Cd2AsCl (R-3m)

The starting structure is that of MnTe (Fm-3m), with Te replaced by equal parts of As and Cl and Mn replaced by Cd in one ordered arrangement.

Method
VASP relaxed the cell in PBE, with PBE PAW potentials (Cl, As, Cd), a 450 eV cutoff, Gaussian smearing of 0.1 eV. A copy was also relaxed with the machine-learned potential PET-OMAD-S and r2SCAN (our DFT code).

Computing times, on virtual CPUs of a shared Intel Xeon (Granite Rapids) server
Method | k-points | One run
PBE (VASP) | 10×10×10 | not given
r2SCAN (our DFT code) | 10×10×10 | 50 s on 1 CPU
PET-OMAD-S | n/a | under 1 s on 1 CPU
One run is the wall time to compute the 4-atom cell from scratch, at fixed geometry with those k-points, plus any analysis of its bands, orbitals and charges, which differs between methods.

A machine-learned potential finds that this structure, once disturbed, distorts and gains at least 35 meV per atom. The density of states is a broadened average over interpolated bands, and can be 20% or more from the value at the Fermi level itself. The Fermi velocity is from interpolated bands, which at times puts it 10 to 20% too low.

Structure
The crystal is trigonal (R-3m). Its primitive cell in extended XYZ format, in Å:
4
Lattice="-4.1427 0 0 2.0714 -3.5877 0 2.0714 1.1959 6.6273" pbc="T T T"
Cl 2.071 -1.196 3.314
As 0 0 0
Cd 0 0 5.24
Cd 0 -2.392 1.387

Properties
Property | PBE | PET-OMAD-S | r2SCAN
Formation energy (eV/atom) | −0.354 | −0.333 | −0.507
Volume per atom (Å³) | 24.63 | 23.07 | 23.73
Density of states at E_F (states/eV per atom) | 0.21 | n/a | 0.16
Mean Fermi velocity (10⁵ m/s) | 5.6 | n/a | 5.2

It has no band gap in PBE, and the states at the Fermi level are mainly As p and Cd s.

Stability
At 0 K, PET-OMAD-S finds it unstable, with imaginary vibration at the zone centre (down to 38i cm⁻¹).